InGa2Zn (Pmmm)

InGa2Zn was modelled from InGa2Al (Pmmm) by replacing Al by Zn.

Method
r2SCAN: meta-GGA DFT (our DFT code), gave the structure
PBEsol: plane-wave DFT (our DFT code), relaxed for itself

Computing times, on virtual CPUs of a shared Intel Xeon server
Method | k-points | One run
r2SCAN (our DFT code) | 13×13×4 | 80 s on 1 CPU
PBEsol (our DFT code) | 13×13×4 | 57 s on 1 CPU
r2SCAN+SOC (our DFT code) | 13×13×4 | 2.6 min on 1 CPU
TM (VASP) | 13×13×4 | not given
HSE06 (our DFT code) | 11×11×3 | 1.8 min on 2 CPUs
HSE12 (our DFT code) | 11×11×3 | 2.1 min on 2 CPUs
One run is the wall time to compute the 4-atom cell from scratch, at fixed geometry with those k-points, plus any analysis of its bands, orbitals and charges, which differs between methods.

A machine-learned potential finds that this structure, once disturbed, distorts and gains at least 13 meV per atom. The plasma energy is the unscreened one, from the bands' slopes on the Fermi surface, which was sampled on a fine grid of its own, and not on the k-mesh. It is not the plasmon's energy, which is shifted by transitions between bands. Among metals that have been measured, Drude fits to optical data mostly come within 10% of such values for simple and noble metals. They are up to about 40% lower for transition metals and their compounds, and lower still for strongly correlated ones. The mean over directions is a root mean square. The product ρλ of resistivity and mean free path follows from the Fermi surface alone, which was sampled on a fine grid of its own, and not on the k-mesh. It assumes one mean free path λ for all electrons, and gives neither ρ nor λ by itself. The smaller it is, the less resistivity a thin film's or wire's surfaces add. As a guide to real films it is rough: among metals that have been measured, fits to resistivity against thickness match it for some, and are larger for most, at times tenfold. The mean over directions is a harmonic one.

Properties
Property | Method and value
Formation energy (eV/atom) | r2SCAN gives 0.086, PBEsol gives 0.052
Volume per atom (Å³) | r2SCAN gives 19.35, PBEsol gives 19.03
Drude plasma energy (mean over directions), in eV | r2SCAN gives 9.06, PBEsol gives 9.25
Resistivity times mean free path, ρλ (mean over directions), in 10⁻¹⁶ Ω m² | r2SCAN gives 8.45, PBEsol gives 7.80

It has no band gap in r2SCAN, and the states at the Fermi level are mainly Ga p and In p. It has none in HSE06 or HSE12 either.

Stability
At 0 K, PBEsol finds no imaginary vibration at the zone centre, though the machine-learned potential SevenNet-l3i5 finds a vibration that is very soft or unstable. In r2SCAN it is unstable against its elements.

Structure
data_InGa2Zn
_symmetry_space_group_name_H-M 'Pmmm'
_symmetry_Int_Tables_number 47
_cell_length_a 2.863
_cell_length_b 3.176
_cell_length_c 8.509
_cell_angle_alpha 90
_cell_angle_beta 90
_cell_angle_gamma 90
loop_
_atom_site_label
_atom_site_fract_x
_atom_site_fract_y
_atom_site_fract_z
Zn1 0.5 0 0.5
Ga1 0 0.5 0.2946
In1 0 0 0